Relaxed structures from a DFT study of a vacancy on O's site in BeO (P63mc)

They can include metastable forms, forms that only their symmetry keeps from distorting, and reference structures, such as a clean host or a free molecule. Many lattices were held, and may come from another functional.

A supercell with the defect (36 Be and 35 O atoms, charge +2), relaxed in r2SCAN:
71
Lattice="8.0785 0 0 4.0393 6.9962 0 0 0 8.7474" pbc="T T T"
O 2.678 1.55 1.652
O 5.404 1.55 1.652
O 4.041 3.886 1.657
O 6.745 3.873 1.652
O 9.416 3.873 1.652
O 5.382 6.234 1.652
O 8.08 6.218 1.657
O 10.779 6.234 1.652
Be 4.038 0.783 2.181
Be 2.701 3.116 2.204
Be 5.375 3.116 2.204
Be 4.038 5.432 2.204
Be 6.727 5.441 2.181
Be 9.427 5.441 2.181
Be 1.656 0.599 2.319
Be 6.42 0.6 2.319
Be 8.077 3.47 2.319
O 1.342 0.781 3.826
O 4.038 0.782 3.824
O 6.734 0.781 3.826
O 2.693 3.112 3.84
O 5.382 3.112 3.84
O 8.077 3.108 3.826
O 4.038 5.441 3.84
O 6.728 5.442 3.824
O 9.426 5.442 3.824
Be 2.718 1.578 4.395
Be 5.364 1.578 4.395
Be 8.08 1.554 4.366
Be 4.041 3.886 4.385
Be 6.701 3.894 4.395
Be 9.46 3.894 4.395
Be 5.378 6.185 4.395
Be 8.08 6.218 4.383
Be 10.782 6.185 4.395
O 2.701 1.554 6.019
O 5.381 1.554 6.019
O 8.08 1.553 6.05
O 4.041 3.886 6.029
O 6.73 3.89 6.019
O 9.431 3.89 6.019
O 5.39 6.212 6.019
O 8.08 6.218 6.024
O 10.771 6.212 6.019
Be 1.389 0.753 6.508
Be 6.687 0.753 6.508
Be 8.077 3.162 6.508
Be 4.038 0.774 6.562
Be 2.699 3.115 6.564
Be 5.377 3.115 6.564
Be 4.038 5.434 6.564
Be 6.735 5.446 6.562
Be 9.419 5.446 6.562
O 1.344 0.78 8.199
O 4.038 0.781 8.217
O 6.732 0.78 8.199
Be 8.08 1.554 8.21
O 2.689 3.11 8.217
O 5.387 3.11 8.217
O 8.077 3.11 8.199
O 4.038 5.446 8.217
O 6.728 5.442 8.217
O 9.426 5.442 8.217
Be 2.696 1.561 8.723
Be 5.385 1.561 8.723
Be 4.041 3.886 8.744
Be 6.726 3.883 8.723
Be 9.434 3.883 8.723
Be 5.381 6.212 8.723
Be 8.08 6.218 8.73
Be 10.779 6.212 8.723

A supercell with the defect (96 Be and 95 O atoms, charge +2), relaxed in r2SCAN:
191
Lattice="10.7714 0 0 5.3857 9.3283 0 0 0 13.1211" pbc="T T T"
O 5.386 1.56 1.648
O 8.074 6.216 1.648
O 13.469 6.216 1.648
O 2.681 1.551 1.654
O 8.09 1.551 1.654
O 4.033 3.883 1.655
O 6.738 3.883 1.655
O 9.434 3.879 1.654
O 12.108 3.879 1.654
O 5.386 6.226 1.655
O 10.771 6.216 1.657
O 6.73 8.563 1.654
O 9.422 8.552 1.657
O 12.12 8.552 1.657
O 14.813 8.563 1.654
Be 4.089 0.775 2.19
Be 6.683 0.775 2.19
Be 2.703 3.115 2.206
Be 5.386 3.119 2.191
Be 8.069 3.115 2.206
Be 4.048 5.437 2.191
Be 6.724 5.437 2.191
Be 9.403 5.486 2.19
Be 12.14 5.486 2.19
Be 8.106 7.732 2.189
Be 13.437 7.733 2.19
Be 5.386 7.763 2.206
Be 10.772 7.774 2.193
Be 1.681 0.584 2.321
Be 9.091 0.584 2.322
Be 10.771 3.496 2.321
O 1.348 0.777 3.821
O 4.037 0.78 3.833
O 6.735 0.78 3.833
O 9.424 0.777 3.821
O 2.694 3.11 3.844
O 5.386 3.11 3.838
O 8.078 3.11 3.844
O 10.772 3.111 3.821
O 4.04 5.442 3.838
O 6.732 5.442 3.838
O 9.425 5.438 3.833
O 12.119 5.438 3.833
O 5.386 7.773 3.844
O 8.076 7.775 3.833
O 10.772 7.774 3.837
O 13.468 7.775 3.833
Be 2.717 1.575 4.407
Be 5.385 1.562 4.386
Be 8.054 1.575 4.407
Be 10.771 1.555 4.371
Be 4.049 3.892 4.384
Be 6.722 3.892 4.385
Be 9.395 3.898 4.407
Be 12.148 3.898 4.407
Be 5.385 6.208 4.385
Be 8.072 6.215 4.386
Be 10.771 6.224 4.385
Be 13.471 6.215 4.386
Be 6.727 8.519 4.407
Be 9.429 8.548 4.385
Be 12.114 8.548 4.385
Be 14.816 8.519 4.407
O 2.691 1.554 6.028
O 5.385 1.554 6.024
O 8.08 1.554 6.028
O 10.771 1.555 6.007
O 4.039 3.887 6.026
O 6.732 3.887 6.026
O 9.426 3.886 6.028
O 12.116 3.886 6.028
O 5.385 6.219 6.026
O 8.079 6.219 6.024
O 10.771 6.218 6.023
O 13.464 6.219 6.024
O 6.732 8.552 6.028
O 9.425 8.551 6.023
O 12.118 8.551 6.023
O 14.811 8.552 6.028
Be 1.347 0.777 6.567
Be 4.045 0.774 6.567
Be 6.727 0.774 6.567
Be 9.425 0.777 6.567
Be 2.7 3.113 6.57
Be 5.386 3.11 6.567
Be 8.072 3.113 6.57
Be 10.772 3.11 6.567
Be 4.04 5.441 6.567
Be 6.732 5.441 6.567
Be 9.426 5.448 6.567
Be 12.117 5.448 6.567
Be 5.386 7.766 6.57
Be 8.085 7.771 6.567
Be 10.772 7.774 6.565
Be 13.459 7.771 6.567
O 1.341 0.781 8.221
O 4.04 0.777 8.211
O 6.732 0.777 8.211
O 9.431 0.781 8.221
O 2.695 3.111 8.212
O 5.386 3.109 8.214
O 8.077 3.111 8.212
O 10.772 3.104 8.221
O 4.039 5.442 8.214
O 6.733 5.442 8.214
O 9.426 5.443 8.211
O 12.118 5.443 8.211
O 5.386 7.772 8.212
O 8.08 7.774 8.211
O 10.772 7.774 8.212
O 13.464 7.774 8.211
Be 2.702 1.558 8.735
Be 5.385 1.556 8.745
Be 8.069 1.558 8.735
Be 10.771 1.555 8.736
Be 4.043 3.889 8.746
Be 6.728 3.889 8.746
Be 9.417 3.893 8.735
Be 12.126 3.893 8.735
Be 5.385 6.214 8.746
Be 8.077 6.218 8.745
Be 10.771 6.221 8.745
Be 13.465 6.218 8.745
Be 6.734 8.54 8.735
Be 9.427 8.55 8.745
Be 12.116 8.55 8.745
Be 14.809 8.54 8.735
O 2.701 1.556 10.393
O 5.385 1.555 10.401
O 8.07 1.556 10.393
O 4.039 3.887 10.401
O 6.732 3.887 10.401
O 9.42 3.893 10.393
O 12.123 3.893 10.393
O 5.385 6.219 10.401
O 8.078 6.219 10.401
O 10.771 6.219 10.402
O 13.464 6.219 10.401
O 6.735 8.543 10.393
O 14.807 8.543 10.393
O 9.425 8.551 10.402
O 12.117 8.551 10.402
O 10.771 1.555 10.467
Be 1.401 0.746 10.873
Be 9.371 0.746 10.873
Be 4.05 0.775 10.926
Be 6.722 0.775 10.926
Be 2.702 3.115 10.923
Be 5.386 3.112 10.929
Be 8.07 3.115 10.923
Be 10.772 3.173 10.873
Be 4.041 5.441 10.929
Be 6.731 5.441 10.929
Be 9.422 5.452 10.926
Be 12.121 5.452 10.926
Be 5.386 7.764 10.923
Be 8.086 7.766 10.926
Be 10.772 7.774 10.928
Be 13.457 7.766 10.926
Be 10.771 1.555 12.532
O 1.349 0.776 12.576
O 4.036 0.779 12.589
O 6.736 0.779 12.589
O 9.423 0.776 12.576
O 2.689 3.107 12.59
O 5.386 3.111 12.588
O 8.083 3.107 12.59
O 10.772 3.112 12.576
O 4.04 5.441 12.588
O 6.732 5.441 12.588
O 9.426 5.437 12.589
O 12.118 5.437 12.589
O 5.386 7.779 12.59
O 8.075 7.776 12.589
O 10.772 7.774 12.59
O 13.468 7.776 12.589
Be 2.698 1.561 13.101
Be 5.385 1.56 13.104
Be 8.073 1.561 13.101
Be 4.043 3.889 13.115
Be 6.728 3.889 13.115
Be 9.416 3.888 13.101
Be 12.126 3.888 13.101
Be 5.385 6.214 13.115
Be 8.074 6.216 13.104
Be 10.771 6.221 13.11
Be 13.469 6.216 13.104
Be 6.729 8.543 13.101
Be 9.426 8.55 13.11
Be 12.116 8.55 13.11
Be 14.813 8.543 13.101

A supercell with the defect (36 Be and 35 O atoms, charge +2), relaxed in HSE06 with r2SCAN's correction to the forces for the k-mesh:
71
Lattice="8.0527 0 0 4.0263 6.9738 0 0 0 8.7199" pbc="T T T"
O 2.67 1.546 1.646
O 5.386 1.546 1.646
O 6.723 3.86 1.646
O 9.387 3.861 1.646
O 5.364 6.213 1.646
O 10.745 6.213 1.646
O 4.028 3.873 1.651
O 8.055 6.198 1.651
Be 4.025 0.781 2.173
Be 2.693 3.107 2.196
Be 5.358 3.107 2.196
Be 4.025 5.414 2.196
Be 6.705 5.423 2.173
Be 9.398 5.423 2.173
Be 1.654 0.595 2.315
Be 6.395 0.595 2.315
Be 8.052 3.464 2.315
O 1.338 0.778 3.819
O 4.025 0.778 3.811
O 6.712 0.778 3.819
O 2.684 3.102 3.827
O 5.365 3.102 3.827
O 8.051 3.098 3.818
O 4.025 5.424 3.827
O 6.707 5.425 3.811
O 9.395 5.425 3.811
Be 8.054 1.549 4.36
Be 2.709 1.572 4.381
Be 5.347 1.572 4.381
Be 4.028 3.873 4.371
Be 6.68 3.882 4.381
Be 9.428 3.882 4.381
Be 5.361 6.166 4.381
Be 8.054 6.198 4.368
Be 10.747 6.166 4.381
O 2.693 1.55 6
O 5.363 1.55 6
O 8.055 1.548 6.04
O 4.028 3.873 6.009
O 6.708 3.879 6
O 9.401 3.879 6
O 5.373 6.191 6
O 8.055 6.198 6.004
O 10.736 6.191 6
Be 1.388 0.749 6.492
Be 6.662 0.749 6.492
Be 4.025 0.771 6.542
Be 2.691 3.105 6.543
Be 5.359 3.105 6.543
Be 8.052 3.155 6.492
Be 4.025 5.416 6.543
Be 6.714 5.428 6.542
Be 9.389 5.428 6.542
O 1.342 0.776 8.172
O 4.025 0.779 8.191
O 6.708 0.776 8.172
Be 8.054 1.549 8.161
O 2.68 3.1 8.191
O 5.369 3.1 8.191
O 8.051 3.103 8.172
O 4.025 5.429 8.191
O 6.707 5.425 8.191
O 9.395 5.425 8.191
Be 2.688 1.556 8.696
Be 5.368 1.556 8.696
Be 4.028 3.873 8.716
Be 6.705 3.871 8.696
Be 9.404 3.872 8.696
Be 5.365 6.192 8.696
Be 8.054 6.198 8.703
Be 10.744 6.192 8.696

A supercell with the defect (36 Be and 35 O atoms, charge +2), relaxed in PBEsol with r2SCAN's correction to the forces for the k-mesh:
71
Lattice="8.0834 0 0 4.0417 7.0004 0 0 0 8.7516" pbc="T T T"
O 2.681 1.554 1.65
O 5.407 1.554 1.65
O 4.044 3.888 1.656
O 6.746 3.874 1.65
O 9.425 3.875 1.65
O 5.383 6.235 1.65
O 8.085 6.221 1.655
O 10.787 6.235 1.65
Be 4.04 0.784 2.181
Be 2.704 3.119 2.203
Be 5.377 3.119 2.203
Be 4.04 5.434 2.203
Be 6.731 5.444 2.181
Be 9.433 5.444 2.181
Be 1.656 0.6 2.322
Be 6.424 0.6 2.322
Be 8.082 3.472 2.322
O 1.342 0.782 3.835
O 4.04 0.781 3.825
O 6.738 0.782 3.835
O 2.694 3.114 3.84
O 5.386 3.114 3.84
O 8.082 3.109 3.835
O 4.04 5.445 3.84
O 6.733 5.446 3.825
O 9.43 5.446 3.825
Be 2.719 1.578 4.396
Be 5.367 1.578 4.396
Be 8.085 1.554 4.38
Be 4.043 3.888 4.387
Be 6.706 3.896 4.396
Be 9.464 3.896 4.396
Be 5.382 6.19 4.396
Be 8.085 6.221 4.384
Be 10.788 6.19 4.396
O 2.704 1.556 6.023
O 5.384 1.556 6.023
O 4.044 3.888 6.03
O 6.733 3.893 6.023
O 9.438 3.893 6.023
O 5.393 6.214 6.023
O 8.085 6.221 6.026
O 10.778 6.214 6.023
O 8.085 1.554 6.065
Be 1.394 0.752 6.517
Be 6.687 0.752 6.517
Be 8.082 3.168 6.517
Be 4.04 0.774 6.566
Be 2.701 3.118 6.567
Be 5.38 3.117 6.567
Be 4.04 5.437 6.567
Be 6.739 5.449 6.566
Be 9.425 5.449 6.566
O 1.349 0.778 8.203
O 4.04 0.782 8.221
O 6.731 0.778 8.203
Be 8.085 1.554 8.194
O 2.691 3.112 8.22
O 5.389 3.112 8.22
O 8.082 3.117 8.203
O 4.04 5.449 8.22
O 6.733 5.446 8.221
O 9.431 5.446 8.221
Be 2.699 1.562 8.728
Be 5.388 1.562 8.728
Be 4.043 3.888 8.747
Be 6.73 3.887 8.728
Be 9.44 3.887 8.727
Be 5.386 6.215 8.728
Be 8.085 6.221 8.734
Be 10.784 6.215 8.727
